Relaxed structures: Cd7S5SeTe

In Cd7S5SeTe, every Cd atom was replaced by Mg or Zn. Each began in the structure of Cd7S5SeTe, and the atoms and the lattice relaxed within its symmetry.

Mg7S5SeTe (R3m), relaxed in r2SCAN (VASP):
{"group": "R3m", "cell": {"a": 3.778, "c": 64.845}, "sites": [["Mg", "3a", 0, 0, 0.0031], ["Mg", "3a", 0, 0, 0.1398], ["Mg", "3a", 0, 0, 0.2909], ["Mg", "3a", 0, 0, 0.4275], ["Mg", "3a", 0, 0, 0.5678], ["Mg", "3a", 0, 0, 0.7153], ["Mg", "3a", 0, 0, 0.8556], ["S", "3a", 0, 0, 0.0714], ["S", "3a", 0, 0, 0.2118], ["S", "3a", 0, 0, 0.3592], ["S", "3a", 0, 0, 0.6469], ["S", "3a", 0, 0, 0.7837], ["Se", "3a", 0, 0, 0.4977], ["Te", "3a", 0, 0, 0.9294]]}

Zn7S5SeTe (R3m), unstable to distortion according to a learned potential, relaxed in r2SCAN (VASP):
{"group": "R3m", "cell": {"a": 3.651, "c": 63.986}, "sites": [["S", "3a", 0, 0, 0.2165], ["S", "3a", 0, 0, 0.3532], ["S", "3a", 0, 0, 0.6409], ["S", "3a", 0, 0, 0.7883], ["S", "3a", 0, 0, 0.9287], ["Se", "3a", 0, 0, 0.5026], ["Te", "3a", 0, 0, 0.0707], ["Zn", "3a", 0, 0, 0.1461], ["Zn", "3a", 0, 0, 0.2836], ["Zn", "3a", 0, 0, 0.4346], ["Zn", "3a", 0, 0, 0.5724], ["Zn", "3a", 0, 0, 0.7065], ["Zn", "3a", 0, 0, 0.8611], ["Zn", "3a", 0, 0, 0.9949]]}
